Relaxed structures: MgV4AlC2

In MgV4AlC2, every V atom was replaced by Ti, Mo or W. Each began in the structure of MgV4AlC2, and the atoms and the lattice relaxed within its symmetry.

MgV4AlC2 (P-6m2), relaxed in SOGGA (VASP):
{"group": "P-6m2", "cell": {"a": 2.905, "c": 13.458}, "sites": [["Al", "1d", "1/3", "2/3", 0.5], ["C", "2i", "2/3", "1/3", 0.2585], ["Mg", "1a", 0, 0, 0], ["V", "2g", 0, 0, 0.3406], ["V", "2h", "1/3", "2/3", 0.18]]}

MgV4AlC2 (P-6m2), relaxed in LDA (GPAW):
{"group": "P-6m2", "cell": {"a": 2.892, "c": 13.316}, "sites": [["Al", "1d", "1/3", "2/3", 0.5], ["C", "2i", "2/3", "1/3", 0.258], ["Mg", "1a", 0, 0, 0], ["V", "2g", 0, 0, 0.3404], ["V", "2h", "1/3", "2/3", 0.1793]]}

MgV4AlC2 (P-6m2), relaxed in r2SCAN+SOC (our DFT code):
{"group": "P-6m2", "cell": {"a": 2.918, "c": 13.57}, "sites": [["Al", "1d", "1/3", "2/3", 0.5], ["C", "2i", "2/3", "1/3", 0.2584], ["Mg", "1a", 0, 0, 0], ["V", "2g", 0, 0, 0.3412], ["V", "2h", "1/3", "2/3", 0.1798]]}

MgV4AlC2 (P-6m2), relaxed in vdW-DF-C09 (SIESTA):
{"group": "P-6m2", "cell": {"a": 2.918, "c": 13.5}, "sites": [["Al", "1d", "1/3", "2/3", 0.5], ["C", "2i", "2/3", "1/3", 0.2579], ["Mg", "1a", 0, 0, 0], ["V", "2g", 0, 0, 0.3405], ["V", "2h", "1/3", "2/3", 0.1789]]}

MgTi4AlC2 (P-6m2), relaxed in PBEsol (our DFT code):
{"group": "P-6m2", "cell": {"a": 3.053, "c": 14.237}, "sites": [["Al", "1d", "1/3", "2/3", 0.5], ["C", "2i", "2/3", "1/3", 0.2606], ["Mg", "1a", 0, 0, 0], ["Ti", "2g", 0, 0, 0.3407], ["Ti", "2h", "1/3", "2/3", 0.1823]]}

MgTi4AlC2 (P-6m2), relaxed in SOGGA (VASP):
{"group": "P-6m2", "cell": {"a": 3.047, "c": 14.228}, "sites": [["Al", "1d", "1/3", "2/3", 0.5], ["C", "2i", "2/3", "1/3", 0.2606], ["Mg", "1a", 0, 0, 0], ["Ti", "2g", 0, 0, 0.3407], ["Ti", "2h", "1/3", "2/3", 0.1823]]}

MgTi4AlC2 (P-6m2), relaxed in r2SCAN+SOC (our DFT code):
{"group": "P-6m2", "cell": {"a": 3.072, "c": 14.329}, "sites": [["Al", "1d", "1/3", "2/3", 0.5], ["C", "2i", "2/3", "1/3", 0.2606], ["Mg", "1a", 0, 0, 0], ["Ti", "2g", 0, 0, 0.341], ["Ti", "2h", "1/3", "2/3", 0.1824]]}

MgTi4AlC2 (P-6m2), relaxed in HSE06 (our DFT code):
{"group": "P-6m2", "cell": {"a": 3.057, "c": 14.297}, "sites": [["Al", "1d", "1/3", "2/3", 0.5], ["C", "2i", "2/3", "1/3", 0.2607], ["Mg", "1a", 0, 0, 0], ["Ti", "2g", 0, 0, 0.3405], ["Ti", "2h", "1/3", "2/3", 0.1827]]}

MgMo4AlC2 (P-6m2), relaxed in PBEsol (our DFT code):
{"group": "P-6m2", "cell": {"a": 3.021, "c": 13.739}, "sites": [["Al", "1d", "1/3", "2/3", 0.5], ["C", "2i", "2/3", "1/3", 0.2578], ["Mg", "1a", 0, 0, 0], ["Mo", "2g", 0, 0, 0.3442], ["Mo", "2h", "1/3", "2/3", 0.1748]]}

MgMo4AlC2 (P-6m2), relaxed in SOGGA (VASP):
{"group": "P-6m2", "cell": {"a": 3.012, "c": 13.749}, "sites": [["Al", "1d", "1/3", "2/3", 0.5], ["C", "2i", "2/3", "1/3", 0.2578], ["Mg", "1a", 0, 0, 0], ["Mo", "2g", 0, 0, 0.344], ["Mo", "2h", "1/3", "2/3", 0.1749]]}

MgMo4AlC2 (P-6m2), relaxed in r2SCAN+SOC (our DFT code):
{"group": "P-6m2", "cell": {"a": 3.037, "c": 13.8}, "sites": [["Al", "1d", "1/3", "2/3", 0.5], ["C", "2i", "2/3", "1/3", 0.258], ["Mg", "1a", 0, 0, 0], ["Mo", "2g", 0, 0, 0.3448], ["Mo", "2h", "1/3", "2/3", 0.1749]]}

MgMo4AlC2 (P-6m2), relaxed in HSE06 (our DFT code):
{"group": "P-6m2", "cell": {"a": 3.03, "c": 13.659}, "sites": [["Al", "1d", "1/3", "2/3", 0.5], ["C", "2i", "2/3", "1/3", 0.2584], ["Mg", "1a", 0, 0, 0], ["Mo", "2g", 0, 0, 0.3444], ["Mo", "2h", "1/3", "2/3", 0.1761]]}

MgW4AlC2 (P-6m2), relaxed in PBEsol (our DFT code):
{"group": "P-6m2", "cell": {"a": 2.992, "c": 13.964}, "sites": [["Al", "1d", "1/3", "2/3", 0.5], ["C", "2i", "2/3", "1/3", 0.2583], ["Mg", "1a", 0, 0, 0], ["W", "2g", 0, 0, 0.3458], ["W", "2h", "1/3", "2/3", 0.1725]]}

MgW4AlC2 (P-6m2), relaxed in SOGGA (VASP):
{"group": "P-6m2", "cell": {"a": 2.984, "c": 13.98}, "sites": [["Al", "1d", "1/3", "2/3", 0.5], ["C", "2i", "2/3", "1/3", 0.2583], ["Mg", "1a", 0, 0, 0], ["W", "2g", 0, 0, 0.3457], ["W", "2h", "1/3", "2/3", 0.1724]]}

MgW4AlC2 (P-6m2), relaxed in LDA (GPAW):
{"group": "P-6m2", "cell": {"a": 2.973, "c": 13.836}, "sites": [["Al", "1d", "1/3", "2/3", 0.5], ["C", "2i", "2/3", "1/3", 0.2579], ["Mg", "1a", 0, 0, 0], ["W", "2g", 0, 0, 0.3455], ["W", "2h", "1/3", "2/3", 0.172]]}

MgW4AlC2 (P-6m2), relaxed in r2SCAN+SOC (our DFT code):
{"group": "P-6m2", "cell": {"a": 2.988, "c": 14.093}, "sites": [["Al", "1d", "1/3", "2/3", 0.5], ["C", "2i", "2/3", "1/3", 0.2584], ["Mg", "1a", 0, 0, 0], ["W", "2g", 0, 0, 0.3465], ["W", "2h", "1/3", "2/3", 0.1715]]}

MgW4AlC2 (P-6m2), relaxed in HSE06 (our DFT code):
{"group": "P-6m2", "cell": {"a": 2.996, "c": 13.957}, "sites": [["Al", "1d", "1/3", "2/3", 0.5], ["C", "2i", "2/3", "1/3", 0.2588], ["Mg", "1a", 0, 0, 0], ["W", "2g", 0, 0, 0.3458], ["W", "2h", "1/3", "2/3", 0.1733]]}

MgW4AlC2 (P-6m2), relaxed in vdW-DF-C09 (SIESTA):
{"group": "P-6m2", "cell": {"a": 2.995, "c": 14.059}, "sites": [["Al", "1d", "1/3", "2/3", 0.5], ["C", "2i", "2/3", "1/3", 0.2578], ["Mg", "1a", 0, 0, 0], ["W", "2g", 0, 0, 0.346], ["W", "2h", "1/3", "2/3", 0.171]]}

MgTi4AlC2 (P-6m2), held on the lattice of MgV4AlC2, relaxed in r2SCAN (our DFT code):
{"group": "P-6m2", "cell": {"a": 2.918, "c": 13.57}, "sites": [["Al", "1d", "1/3", "2/3", 0.5], ["C", "2i", "2/3", "1/3", 0.2574], ["Mg", "1a", 0, 0, 0], ["Ti", "2g", 0, 0, 0.3424], ["Ti", "2h", "1/3", "2/3", 0.1739]]}

MgTi4AlC2 (P-6m2), held on the lattice of MgV4AlC2, relaxed in PBEsol (our DFT code):
{"group": "P-6m2", "cell": {"a": 2.911, "c": 13.455}, "sites": [["Al", "1d", "1/3", "2/3", 0.5], ["C", "2i", "2/3", "1/3", 0.2573], ["Mg", "1a", 0, 0, 0], ["Ti", "2g", 0, 0, 0.3421], ["Ti", "2h", "1/3", "2/3", 0.1737]]}

MgTi4AlC2 (P-6m2), held on the lattice of MgV4AlC2, relaxed in SOGGA (VASP):
{"group": "P-6m2", "cell": {"a": 2.905, "c": 13.456}, "sites": [["Al", "1d", "1/3", "2/3", 0.5], ["C", "2i", "2/3", "1/3", 0.2574], ["Mg", "1a", 0, 0, 0], ["Ti", "2g", 0, 0, 0.3422], ["Ti", "2h", "1/3", "2/3", 0.1738]]}

MgTi4AlC2 (P-6m2), held on the lattice of MgV4AlC2, relaxed in r2SCAN+SOC (our DFT code):
{"group": "P-6m2", "cell": {"a": 2.918, "c": 13.57}, "sites": [["Al", "1d", "1/3", "2/3", 0.5], ["C", "2i", "2/3", "1/3", 0.2574], ["Mg", "1a", 0, 0, 0], ["Ti", "2g", 0, 0, 0.3424], ["Ti", "2h", "1/3", "2/3", 0.1739]]}

MgTi4AlC2 (P-6m2), held on the lattice of MgV4AlC2, relaxed in HSE06 (our DFT code):
{"group": "P-6m2", "cell": {"a": 2.901, "c": 13.476}, "sites": [["Al", "1d", "1/3", "2/3", 0.5], ["C", "2i", "2/3", "1/3", 0.2573], ["Mg", "1a", 0, 0, 0], ["Ti", "2g", 0, 0, 0.3421], ["Ti", "2h", "1/3", "2/3", 0.1739]]}
